Crystal record: Hf4Co2NiPt (Pm)

Hf4Co2NiPt was modelled from Hf2CoNi (P21/m) by making a 1 + 1 superlattice of Ni and Pt (010) planes (on the ordered crystal's own axes).

Method
VASP relaxed the cell in r2SCAN, with PBE PAW potentials (Co, Ni, Hf_pv, Pt), a 450 eV cutoff, Gaussian smearing of 0.1 eV. A copy was also relaxed with the machine-learned potential MACE-MPA-0.

Computing times, on virtual CPUs of a shared Intel Xeon server
Method | k-points | One run
r2SCAN (VASP) | 10×8×7 | not given
r2SCAN (GPAW) | 10×8×7 | 10 min on 8 CPUs
MACE-MPA-0 | n/a | under 1 s on 1 CPU
PBEsol+DMFT (w2dynamics) | 8×8×6 | not given
One run is the wall time to compute the 8-atom cell from scratch, at fixed geometry with those k-points, plus any analysis of its bands, orbitals and charges, which differs between methods. DMFT's k-points and times are for primitive cells, which can have fewer atoms, and one run covers its bands and all the iterations of its loop.

The properties listed below are for a state with no moment on Co or Ni. The density of states is a broadened average over interpolated bands, and can be 20% or more from the value at the Fermi level itself.

Properties
Property | Method and value
Formation energy (eV/atom) | r2SCAN gives −0.572, MACE-MPA-0 gives −0.621
Volume per atom (Å³) | r2SCAN gives 16.40, MACE-MPA-0 gives 16.84
Bulk modulus (GPa) | MACE-MPA-0 gives 156
Density of states within 0.4 eV of E_F (states/eV per atom) | r2SCAN gives 0.70

It has no band gap in r2SCAN. Dynamical mean-field theory (PBEsol+DMFT in w2dynamics; U = 7.3 eV and J = 0.88 eV on Co d; U = 8.5 eV and J = 0.93 eV on Ni d) describes the paramagnet at 600 K. Such results depend on U and J. The paramagnet is a Fermi liquid. It has a mass enhancement of 1.1 and no large unscreened d moment.

Stability
At 0 K, MACE-MPA-0 finds it unstable, with imaginary vibration in a supercell of 64 atoms (down to 51i cm⁻¹).

Structure
The crystal is monoclinic (Pm). Its primitive cell in fractional coordinates:
a, b, c = 4.118, 5.188, 6.481 Å; α, β, γ = 108.67°, 90°, 90°
Co 0.25 0.3288 0.7089
Co 0.75 0.6866 0.2992
Pt 0.25 0.3262 0.2065
Ni 0.75 0.6682 0.7901
Hf 0.25 0.7895 0.5741
Hf 0.75 0.2096 0.438
Hf 0.25 0.7732 0.0666
Hf 0.75 0.2179 0.9167